Relaxed structures: Si

Films of Si with (11-20) faces were cut to different thicknesses. Hydrogen caps every broken bond. The in-plane lattice was held at the bulk's, and all atoms relaxed.

Si (P63/mmc), relaxed in LDA (GPAW):
{"group": "P6_3/mmc", "cell": {"a": 3.805, "c": 6.294}, "sites": [["Si", "4f", "1/3", "2/3", 0.063]]}

The (11-20) surface of Si (P63/mmc), 5.7 Å film, hydrogen-capped, relaxed in LDA (GPAW):
20
Lattice="6.2944 0 0 0 6.591 0 0 0 19.2" pbc="T T F"
H 0.104 1.824 6.493
H 3.043 1.824 6.493
H 3.252 4.767 6.493
H 6.19 4.767 6.493
Si 3.549 1.095 7.712
Si 5.893 1.095 7.712
Si 0.401 5.496 7.712
Si 2.746 5.496 7.712
Si 0.4 2.199 9.6
Si 2.747 2.199 9.6
Si 3.548 4.392 9.6
Si 5.894 4.392 9.6
Si 3.549 1.095 11.488
Si 5.893 1.095 11.488
Si 0.401 5.496 11.488
Si 2.746 5.496 11.488
H 0.104 1.824 12.707
H 3.043 1.824 12.707
H 3.252 4.767 12.707
H 6.19 4.767 12.707

The (11-20) surface of Si (P63/mmc), 7.6 Å film, hydrogen-capped, relaxed in LDA (GPAW):
24
Lattice="6.2944 0 0 0 6.591 0 0 0 21.1026" pbc="T T F"
H 0.105 1.825 6.494
H 3.042 1.825 6.494
H 3.252 4.766 6.494
H 6.19 4.766 6.494
Si 3.549 1.094 7.711
Si 5.893 1.094 7.711
Si 0.401 5.496 7.711
Si 2.746 5.496 7.711
Si 0.398 2.197 9.604
Si 2.749 2.197 9.604
Si 3.546 4.394 9.604
Si 5.896 4.394 9.604
Si 3.546 1.098 11.499
Si 5.896 1.098 11.499
Si 0.398 5.493 11.499
Si 2.749 5.493 11.499
Si 0.401 2.201 13.391
Si 2.746 2.201 13.391
Si 3.549 4.39 13.391
Si 5.893 4.39 13.391
H 3.252 1.47 14.609
H 6.19 1.47 14.609
H 0.105 5.121 14.609
H 3.042 5.121 14.609

The (11-20) surface of Si (P63/mmc), 9.5 Å film, hydrogen-capped, relaxed in LDA (GPAW):
28
Lattice="6.2944 0 0 0 6.591 0 0 0 23.0052" pbc="T T F"
H 0.105 1.824 6.493
H 3.042 1.824 6.493
H 3.252 4.767 6.493
H 6.189 4.767 6.493
Si 3.549 1.095 7.712
Si 5.893 1.095 7.712
Si 0.401 5.496 7.712
Si 2.746 5.496 7.712
Si 0.398 2.198 9.603
Si 2.749 2.198 9.603
Si 3.546 4.393 9.603
Si 5.896 4.393 9.603
Si 3.544 1.099 11.503
Si 5.898 1.099 11.503
Si 0.397 5.492 11.503
Si 2.751 5.492 11.503
Si 0.398 2.198 13.402
Si 2.749 2.198 13.402
Si 3.546 4.393 13.402
Si 5.896 4.393 13.402
Si 3.549 1.095 15.294
Si 5.893 1.095 15.294
Si 0.401 5.496 15.294
Si 2.746 5.496 15.294
H 0.105 1.824 16.512
H 3.042 1.824 16.512
H 3.252 4.767 16.512
H 6.189 4.767 16.512

The (11-20) surface of Si (P63/mmc), 11.4 Å film, hydrogen-capped, relaxed in LDA (GPAW):
32
Lattice="6.2944 0 0 0 6.591 0 0 0 24.9078" pbc="T T F"
H 0.105 1.824 6.493
H 3.042 1.824 6.493
H 3.252 4.767 6.493
H 6.19 4.767 6.493
Si 3.549 1.095 7.712
Si 5.893 1.095 7.712
Si 0.401 5.496 7.712
Si 2.746 5.496 7.712
Si 0.398 2.198 9.604
Si 2.749 2.198 9.604
Si 3.546 4.393 9.604
Si 5.896 4.393 9.604
Si 3.544 1.099 11.502
Si 5.898 1.099 11.502
Si 0.397 5.492 11.502
Si 2.751 5.492 11.502
Si 0.397 2.197 13.405
Si 2.751 2.197 13.405
Si 3.544 4.394 13.405
Si 5.898 4.394 13.405
Si 3.546 1.098 15.304
Si 5.896 1.098 15.304
Si 0.398 5.493 15.304
Si 2.749 5.493 15.304
Si 0.401 2.201 17.196
Si 2.746 2.201 17.196
Si 3.549 4.39 17.196
Si 5.893 4.39 17.196
H 3.252 1.471 18.415
H 6.19 1.471 18.415
H 0.105 5.12 18.415
H 3.042 5.12 18.415
